Tetragonal AgNi2SbO4 from first principles

The starting structure is that of LiCu2BiO4 (P4/nmm), with Cu replaced by Ni, Bi replaced by Sb, and Li replaced by Ag.

VASP relaxed the atoms and the lattice in PBE+U, with PBE PAW potentials (O, Ni_pv, Ag, Sb), a 520 eV cutoff, Gaussian smearing of 0.05 eV, U = 6.2 eV on Ni d and 3×3×5 k-points along the computed cell's own vectors. r2SCAN was run once at that geometry, with no U, from the same starting spins. The spins are collinear and spin–orbit coupling is left out, so no moment has an orbital part. An atom's moment is the part within a sphere round it, so the atoms' moments needn't add up to the cell's. In a test, such moments on V to Ni lay typically 0.2 to 0.4 μB from measured ordered moments. In a test, a search of spin orders like the one below ended with antiparallel spins for three in four known antiferromagnets, and with parallel ones for seven in eight ferromagnets.

Computing times, on virtual CPUs of a shared server
Method | k-points | Work | Runs | Total CPU time
PBE+U (VASP) | 3×3×5 | 1 cell of 16 atoms, relaxed | 8 | 5.7 h
r2SCAN (VASP) | 3×3×5 | 1 cell of 16 atoms, fixed geometry | 1 | 27 min
A total includes any relaxation, mostly from another method's geometry, and further runs for band edges, spin states, other properties or references, whose cells and meshes can differ.

The PBE+U formation energy is against the pure elements, each relaxed by the same method but with no U on Ni. It includes the fitted corrections of Wang et al. (2021) that the Materials Project uses: −0.687 eV for each O and −2.541 eV for each Ni. In a test on known compounds, such values lay typically 0.05 eV per atom from measured enthalpies, and over 0.18 in one case of ten. It doesn't show whether the crystal is stable against other compounds.

The crystal is tetragonal, P4/nmm (No. 129, origin choice 1), with a = 7.169 Å, c = 4.891 Å. These and the sites are of the conventional cell, and the computed one has 16 atoms.

Element | Site | Position | Spin moment in PBE+U (μB) | Spin moment in r2SCAN (μB)
O | 8i | 0, 0.2437, 0.1795 | 0.06 | 0.04
Ni | 4d | 1/4, 1/4, 0 | 1.78 | 1.33
Ag | 2b | 0, 0, 1/2 | 0.02 | 0.03
Sb | 2c | 0, 1/2, 0.3756 | 0.01 | 0.02

Property | Method and value
Net spin moment of the 16-atom cell | PBE+U gives 8.00 μB, r2SCAN gives 6.00 μB
Formation energy | PBE+U gives −1.058 eV/atom
Volume | PBE+U gives 15.71 Å³ per atom

In PBE+U the state given has parallel spins, and a gap at the computed k-points. Its spins started with sizes of 3 μB on Ni. The crystal was first relaxed from a start with parallel spins, and two other patterns of signs were then tried at that geometry. The first state is the one given. The nearest other had antiparallel spins that don't cancel, with a net moment of 4.00 μB for this cell, and lay 27 meV per atom of Ni above it. An order that wasn't tried may lie lower. The relaxation kept the symmetry of the atoms and their starting spins. Any distortions of under 0.02 Å were then averaged out. r2SCAN reached another spin state than PBE+U did.